Relaxed structures: MgB

One point defect at a time was put into MgB: B vacancy; B interstitial. The perfect cell has 52 atoms. Its lattice was held, and the atoms relaxed.

MgB (R-3m), relaxed in r2SCAN:
{"group": "R-3m", "cell": {"a": 3.122, "c": 17.941}, "sites": [["B", "6c", 0, 0, 0.3331], ["Mg", "6c", 0, 0, 0.0925]]}

MgB (R-3m), relaxed in PBEsol:
{"group": "R-3m", "cell": {"a": 3.117, "c": 17.875}, "sites": [["B", "6c", 0, 0, 0.3331], ["Mg", "6c", 0, 0, 0.0927]]}

A neutral B vacancy in MgB (R-3m), 52-atom cell, relaxed in r2SCAN:
{"group": "R3", "cell": {"a": 11.258, "c": 17.941}, "sites": [["B", "3a", 0, 0, 0.5123], ["B", "9b", 0.0242, 0.4372, 0.1795], ["B", "9b", 0.0271, 0.4379, 0.8459], ["B", "9b", 0.0513, 0.8744, 0.8466], ["B", "9b", 0.0515, 0.8723, 0.5123], ["B", "9b", 0.1023, 0.7427, 0.1796], ["B", "9b", 0.1037, 0.7424, 0.8461], ["B", "9b", 0.1802, 0.0521, 0.8462], ["B", "9b", 0.1886, 0.4642, 0.8469], ["Mg", "3a", 0, 0, 0.7518], ["Mg", "3a", 0, 0, 0.9414], ["Mg", "9b", 0.0304, 0.4376, 0.4167], ["Mg", "9b", 0.0305, 0.4372, 0.6095], ["Mg", "9b", 0.0505, 0.8736, 0.0874], ["Mg", "9b", 0.0511, 0.8739, 0.2717], ["Mg", "9b", 0.1017, 0.7434, 0.6069], ["Mg", "9b", 0.1021, 0.7436, 0.4184], ["Mg", "9b", 0.1784, 0.0513, 0.6061], ["Mg", "9b", 0.1788, 0.051, 0.4186]]}

A neutral B vacancy in MgB (R-3m), 52-atom cell, relaxed in PBEsol:
{"group": "R3", "cell": {"a": 11.238, "c": 17.875}, "sites": [["B", "3a", 0, 0, 0.5123], ["B", "9b", 0.0244, 0.4369, 0.1794], ["B", "9b", 0.0268, 0.4379, 0.846], ["B", "9b", 0.0512, 0.8741, 0.8465], ["B", "9b", 0.0518, 0.8726, 0.5123], ["B", "9b", 0.1024, 0.7423, 0.1796], ["B", "9b", 0.1033, 0.7423, 0.8461], ["B", "9b", 0.1803, 0.052, 0.8462], ["B", "9b", 0.1891, 0.465, 0.8468], ["Mg", "3a", 0, 0, 0.7518], ["Mg", "3a", 0, 0, 0.9413], ["Mg", "9b", 0.0304, 0.4375, 0.4167], ["Mg", "9b", 0.0305, 0.4372, 0.6095], ["Mg", "9b", 0.0503, 0.8737, 0.0876], ["Mg", "9b", 0.051, 0.874, 0.2716], ["Mg", "9b", 0.1019, 0.7436, 0.607], ["Mg", "9b", 0.1021, 0.7437, 0.4183], ["Mg", "9b", 0.1783, 0.0514, 0.6062], ["Mg", "9b", 0.1787, 0.0511, 0.4185]]}

A neutral B interstitial in MgB (R-3m), 52-atom cell, relaxed in r2SCAN:
{"group": "R-3", "cell": {"a": 11.258, "c": 17.941}, "sites": [["B", "3b", 0, 0, 0.5], ["B", "6c", 0, 0, 0.3325], ["B", "18f", 0.0257, 0.4367, 0.3337], ["B", "18f", 0.0258, 0.4356, 0.9997], ["B", "18f", 0.0514, 0.8724, 0.9998], ["B", "18f", 0.0519, 0.8712, 0.6686], ["Mg", "6c", 0, 0, 0.0927], ["Mg", "18f", 0.0257, 0.4355, 0.5736], ["Mg", "18f", 0.027, 0.4364, 0.7586], ["Mg", "18f", 0.0516, 0.8706, 0.4236], ["Mg", "18f", 0.0519, 0.8715, 0.2399]]}

A neutral B interstitial in MgB (R-3m), 52-atom cell, relaxed in PBEsol:
{"group": "R-3", "cell": {"a": 11.238, "c": 17.875}, "sites": [["B", "3b", 0, 0, 0.5], ["B", "6c", 0, 0, 0.3327], ["B", "18f", 0.0257, 0.4366, 0.3337], ["B", "18f", 0.0258, 0.4357, 0.9998], ["B", "18f", 0.0514, 0.8723, 0.9997], ["B", "18f", 0.0519, 0.8713, 0.6685], ["Mg", "6c", 0, 0, 0.0928], ["Mg", "18f", 0.0257, 0.4356, 0.5735], ["Mg", "18f", 0.0267, 0.4364, 0.7588], ["Mg", "18f", 0.0517, 0.8703, 0.4237], ["Mg", "18f", 0.0518, 0.8715, 0.2399]]}
